Computed properties of MgYPd2 (P4/mmm)

The starting structure is a calculated one from the Alexandria database (agm001123637).

Method
We optimised the atoms and lattice with plane-wave r2SCAN in our DFT code, keeping the symmetry. For comparison we relaxed it with the hybrid HSE06 (our DFT code).

Computing times, on virtual CPUs of a shared AMD EPYC server
Method | k-points | One run
r2SCAN (our DFT code) | 12×12×6 | 37 s on 1 CPU
r2SCAN (VASP) | 12×12×6 | not given
TM (VASP) | 12×12×6 | not given
r2SCAN+rVV10 (our DFT code) | 12×12×6 | 20 s on 1 CPU
HSE06 (our DFT code) | 10×10×5 | 28 s on 4 CPUs
HSEsol (our DFT code) | 10×10×5 | 29 s on 4 CPUs
One run is the wall time to compute the 4-atom cell from scratch, at fixed geometry with those k-points, plus any analysis of its bands, orbitals and charges, which differs between methods.

The plasma energy is the unscreened one, from the bands' slopes on the Fermi surface, which was sampled on a fine grid of its own, and not on the k-mesh. It is not the plasmon's energy, which is shifted by transitions between bands. Among metals that have been measured, Drude fits to optical data mostly come within 10% of such values for simple and noble metals. They are up to about 40% lower for transition metals and their compounds, and lower still for strongly correlated ones. The mean over directions is a root mean square. The product ρλ of resistivity and mean free path follows from the Fermi surface alone, which was sampled on a fine grid of its own, and not on the k-mesh. It assumes one mean free path λ for all electrons, and gives neither ρ nor λ by itself. The smaller it is, the less resistivity a thin film's or wire's surfaces add. As a guide to real films it is rough: among metals that have been measured, fits to resistivity against thickness match it for some, and are larger for most, at times tenfold. The mean over directions is a harmonic one. HSE06 tends to make a metal's bands too wide and its moments too large, so a GGA is often nearer to measurement.

Structure
Tetragonal, P4/mmm (No. 123), with a = 3.403 Å, c = 6.467 Å
Mg 1b (0, 0, 1/2)
Y 1a (0, 0, 0)
Pd 2h (1/2, 1/2, 0.275)

Properties
Formation energy (eV/atom): r2SCAN gives −0.799, HSE06 gives −0.925
Volume per atom (Å³): r2SCAN gives 18.72, HSE06 gives 18.91
Drude plasma energy (mean over directions), in eV: r2SCAN gives 5.80
Resistivity times mean free path, ρλ (mean over directions), in 10⁻¹⁶ Ω m²: r2SCAN gives 12.4

It has no band gap in r2SCAN. It has none in HSE06 or HSEsol either.

Stability
At 0 K, PBEsol in our DFT code finds an imaginary vibration in a supercell of 128 atoms, which may only come from too few k-points, though HSE06 finds no imaginary vibration at the zone centre.